Ca3Pd4Bi2 (C2/m)

The starting structure is a calculated one from the Alexandria database (agm003340139).

We optimised the atoms and lattice with plane-wave r2SCAN in our DFT code, keeping the symmetry. We then ran the hybrid HSE06 (our DFT code) on the result. For comparison we relaxed it with PBEsol (our DFT code) and the machine-learned potential PET-OMat-S.

Computing times, on virtual CPUs of a shared AMD EPYC server
Method | k-points | One run
r2SCAN (our DFT code) | 8×8×4 | 2.4 min on 1 CPU
r2SCAN (VASP) | 8×8×4 | not given
PBEsol (our DFT code) | 8×8×4 | 83 s on 1 CPU
r2SCAN+SOC (our DFT code) | 8×8×4 | 1.7 min on 4 CPUs
HSE06 (our DFT code) | 8×8×4 | 88 s on 8 CPUs
HSEsol+SOC (our DFT code) | 8×8×4 | 4.5 min on 16 CPUs
PET-OMat-S | n/a | under 1 s on 1 CPU
One run is the wall time to compute the 9-atom cell from scratch, at fixed geometry with those k-points, plus any analysis of its bands, orbitals and charges, which differs between methods.

HSE06 tends to make a metal's bands too wide and its moments too large, so a GGA is often nearer to measurement. The density of states is a broadened average over interpolated bands, and can be 20% or more from the value at the Fermi level itself.

The crystal is monoclinic (C2/m). Its primitive cell in fractional coordinates:
a, b, c = 5.621, 5.621, 9.003 Å; α, β, γ = 94.6°, 94.6°, 48.72°
Ca 0 0 0
Ca 0.3691 0.3691 0.6106
Ca 0.6309 0.6309 0.3894
Pd 0.08 0.08 0.6248
Pd 0.92 0.92 0.3752
Pd 0.2653 0.2653 0.9115
Pd 0.7347 0.7347 0.0885
Bi 0.3312 0.3312 0.2204
Bi 0.6688 0.6688 0.7796

Formation energy (eV/atom): r2SCAN gives −0.709, PBEsol gives −0.651, PET-OMat-S gives −0.648
Volume per atom (Å³): r2SCAN gives 23.66, PBEsol gives 23.02, PET-OMat-S gives 24.25
Bulk modulus (GPa): PBEsol gives 62, PET-OMat-S gives 53
Density of states at E_F (states/eV per atom): r2SCAN gives 0.28, HSE06 gives 0.21, PBEsol gives 0.35
Shear modulus (GPa): PBEsol gives 23, PET-OMat-S gives 18
Debye temperature from elasticity (K): PBEsol gives 203, PET-OMat-S gives 183
Highest phonon at Γ (cm⁻¹): PBEsol gives 209, PET-OMat-S gives 198

It has no band gap in r2SCAN. It has none in HSE06 or HSEsol+SOC either.

At 0 K, PBEsol finds no imaginary vibration at the zone centre.